Relaxed structures: CsRbLi2I4

Biaxial strain was applied to CsRbLi2I4 in the (100) plane. Positive strain is tensile. Indices refer to the conventional cell of the ordered crystal (Imm2). The atoms and the rest of the lattice relaxed, so that the only stress is the imposed one.

CsRbLi2I4 (Imm2), relaxed in rSCAN (VASP):
{"group": "Imm2", "cell": {"a": 4.718, "b": 8.295, "c": 17.081}, "sites": [["Cs", "2a", 0, 0, 0.3643], ["I", "2b", 0, 0.5, 0.3059], ["I", "2b", 0, 0.5, 0.6892], ["I", "4d", 0, 0.2578, 0.0025], ["Li", "2a", 0, 0, 0.1019], ["Li", "2a", 0, 0, 0.8994], ["Rb", "2a", 0, 0, 0.6344]]}

CsRbLi2I4 (Imm2), -2% biaxial strain in the (100) plane, relaxed in r2SCAN (our DFT code):
{"group": "Imm2", "cell": {"a": 4.789, "b": 8.117, "c": 16.736}, "sites": [["Cs", "2a", 0, 0, 0.3645], ["I", "2b", 0, 0.5, 0.3047], ["I", "2b", 0, 0.5, 0.6899], ["I", "4d", 0, 0.2586, 0.0025], ["Li", "2a", 0, 0, 0.1043], ["Li", "2a", 0, 0, 0.8973], ["Rb", "2a", 0, 0, 0.6342]]}

CsRbLi2I4 (Imm2), -2% biaxial strain in the (100) plane, relaxed in PBEsol (our DFT code):
{"group": "Imm2", "cell": {"a": 4.72, "b": 7.971, "c": 16.476}, "sites": [["Cs", "2a", 0, 0, 0.3643], ["I", "2b", 0, 0.5, 0.3049], ["I", "2b", 0, 0.5, 0.6903], ["I", "4d", 0, 0.2609, 0.0023], ["Li", "2a", 0, 0, 0.1044], ["Li", "2a", 0, 0, 0.897], ["Rb", "2a", 0, 0, 0.6346]]}

CsRbLi2I4 (Imm2), -2% biaxial strain in the (100) plane, relaxed in rSCAN (VASP):
{"group": "Imm2", "cell": {"a": 4.791, "b": 8.13, "c": 16.742}, "sites": [["Cs", "2a", 0, 0, 0.3645], ["I", "2b", 0, 0.5, 0.305], ["I", "2b", 0, 0.5, 0.6897], ["I", "4d", 0, 0.2587, 0.0025], ["Li", "2a", 0, 0, 0.1041], ["Li", "2a", 0, 0, 0.8975], ["Rb", "2a", 0, 0, 0.6342]]}

CsRbLi2I4 (Imm2), -1% biaxial strain in the (100) plane, relaxed in r2SCAN (our DFT code):
{"group": "Imm2", "cell": {"a": 4.75, "b": 8.2, "c": 16.907}, "sites": [["Cs", "2a", 0, 0, 0.3644], ["I", "2b", 0, 0.5, 0.3052], ["I", "2b", 0, 0.5, 0.6896], ["I", "4d", 0, 0.2582, 0.0025], ["Li", "2a", 0, 0, 0.1031], ["Li", "2a", 0, 0, 0.8984], ["Rb", "2a", 0, 0, 0.6343]]}

CsRbLi2I4 (Imm2), -1% biaxial strain in the (100) plane, relaxed in PBEsol (our DFT code):
{"group": "Imm2", "cell": {"a": 4.68, "b": 8.052, "c": 16.644}, "sites": [["Cs", "2a", 0, 0, 0.3642], ["I", "2b", 0, 0.5, 0.3054], ["I", "2b", 0, 0.5, 0.69], ["I", "4d", 0, 0.2606, 0.0022], ["Li", "2a", 0, 0, 0.1031], ["Li", "2a", 0, 0, 0.8982], ["Rb", "2a", 0, 0, 0.6347]]}

CsRbLi2I4 (Imm2), -1% biaxial strain in the (100) plane, relaxed in rSCAN (VASP):
{"group": "Imm2", "cell": {"a": 4.753, "b": 8.212, "c": 16.912}, "sites": [["Cs", "2a", 0, 0, 0.3643], ["I", "2b", 0, 0.5, 0.3055], ["I", "2b", 0, 0.5, 0.6894], ["I", "4d", 0, 0.2583, 0.0025], ["Li", "2a", 0, 0, 0.1029], ["Li", "2a", 0, 0, 0.8985], ["Rb", "2a", 0, 0, 0.6343]]}

CsRbLi2I4 (Imm2), +1% biaxial strain in the (100) plane, relaxed in r2SCAN (our DFT code):
{"group": "Imm2", "cell": {"a": 4.679, "b": 8.365, "c": 17.248}, "sites": [["Cs", "2a", 0, 0, 0.3643], ["I", "2b", 0, 0.5, 0.3061], ["I", "2b", 0, 0.5, 0.6892], ["I", "4d", 0, 0.2571, 0.0024], ["Li", "2a", 0, 0, 0.1011], ["Li", "2a", 0, 0, 0.9002], ["Rb", "2a", 0, 0, 0.6344]]}

CsRbLi2I4 (Imm2), +1% biaxial strain in the (100) plane, relaxed in PBEsol (our DFT code):
{"group": "Imm2", "cell": {"a": 4.607, "b": 8.215, "c": 16.981}, "sites": [["Cs", "2a", 0, 0, 0.364], ["I", "2b", 0, 0.5, 0.3062], ["I", "2b", 0, 0.5, 0.6896], ["I", "4d", 0, 0.2597, 0.0022], ["Li", "2a", 0, 0, 0.1008], ["Li", "2a", 0, 0, 0.9002], ["Rb", "2a", 0, 0, 0.6348]]}

CsRbLi2I4 (Imm2), +1% biaxial strain in the (100) plane, relaxed in rSCAN (VASP):
{"group": "Imm2", "cell": {"a": 4.684, "b": 8.378, "c": 17.254}, "sites": [["Cs", "2a", 0, 0, 0.3642], ["I", "2b", 0, 0.5, 0.3063], ["I", "2b", 0, 0.5, 0.689], ["I", "4d", 0, 0.2572, 0.0024], ["Li", "2a", 0, 0, 0.101], ["Li", "2a", 0, 0, 0.9003], ["Rb", "2a", 0, 0, 0.6343]]}

CsRbLi2I4 (Imm2), +2% biaxial strain in the (100) plane, relaxed in r2SCAN (our DFT code):
{"group": "Imm2", "cell": {"a": 4.648, "b": 8.448, "c": 17.419}, "sites": [["Cs", "2a", 0, 0, 0.3643], ["I", "2b", 0, 0.5, 0.3064], ["I", "2b", 0, 0.5, 0.6891], ["I", "4d", 0, 0.2565, 0.0024], ["Li", "2a", 0, 0, 0.1002], ["Li", "2a", 0, 0, 0.9009], ["Rb", "2a", 0, 0, 0.6343]]}

CsRbLi2I4 (Imm2), +2% biaxial strain in the (100) plane, relaxed in PBEsol (our DFT code):
{"group": "Imm2", "cell": {"a": 4.574, "b": 8.296, "c": 17.149}, "sites": [["Cs", "2a", 0, 0, 0.3641], ["I", "2b", 0, 0.5, 0.3065], ["I", "2b", 0, 0.5, 0.6895], ["I", "4d", 0, 0.2591, 0.0021], ["Li", "2a", 0, 0, 0.1], ["Li", "2a", 0, 0, 0.901], ["Rb", "2a", 0, 0, 0.6347]]}

CsRbLi2I4 (Imm2), +2% biaxial strain in the (100) plane, relaxed in rSCAN (VASP):
{"group": "Imm2", "cell": {"a": 4.653, "b": 8.461, "c": 17.425}, "sites": [["Cs", "2a", 0, 0, 0.3643], ["I", "2b", 0, 0.5, 0.3066], ["I", "2b", 0, 0.5, 0.6889], ["I", "4d", 0, 0.2565, 0.0024], ["Li", "2a", 0, 0, 0.1002], ["Li", "2a", 0, 0, 0.901], ["Rb", "2a", 0, 0, 0.6342]]}

CsRbLi2I4 (Imm2), +2% biaxial strain in the (100) plane, other dimensions held, relaxed in r2SCAN (our DFT code):
{"group": "Imm2", "cell": {"a": 4.713, "b": 8.448, "c": 17.419}, "sites": [["Cs", "2a", 0, 0, 0.3642], ["I", "2b", 0, 0.5, 0.3068], ["I", "2b", 0, 0.5, 0.6887], ["I", "4d", 0, 0.2567, 0.0023], ["Li", "2a", 0, 0, 0.1006], ["Li", "2a", 0, 0, 0.9007], ["Rb", "2a", 0, 0, 0.6344]]}

CsRbLi2I4 (Imm2), +2% biaxial strain in the (100) plane, other dimensions held, relaxed in PBEsol (our DFT code):
{"group": "Imm2", "cell": {"a": 4.642, "b": 8.296, "c": 17.149}, "sites": [["Cs", "2a", 0, 0, 0.3639], ["I", "2b", 0, 0.5, 0.307], ["I", "2b", 0, 0.5, 0.6891], ["I", "4d", 0, 0.2593, 0.0021], ["Li", "2a", 0, 0, 0.1004], ["Li", "2a", 0, 0, 0.9007], ["Rb", "2a", 0, 0, 0.6348]]}

CsRbLi2I4 (Imm2), +2% biaxial strain in the (100) plane, other dimensions held, relaxed in rSCAN (VASP):
{"group": "Imm2", "cell": {"a": 4.717, "b": 8.461, "c": 17.425}, "sites": [["Cs", "2a", 0, 0, 0.3642], ["I", "2b", 0, 0.5, 0.307], ["I", "2b", 0, 0.5, 0.6885], ["I", "4d", 0, 0.2567, 0.0023], ["Li", "2a", 0, 0, 0.1005], ["Li", "2a", 0, 0, 0.9008], ["Rb", "2a", 0, 0, 0.6343]]}
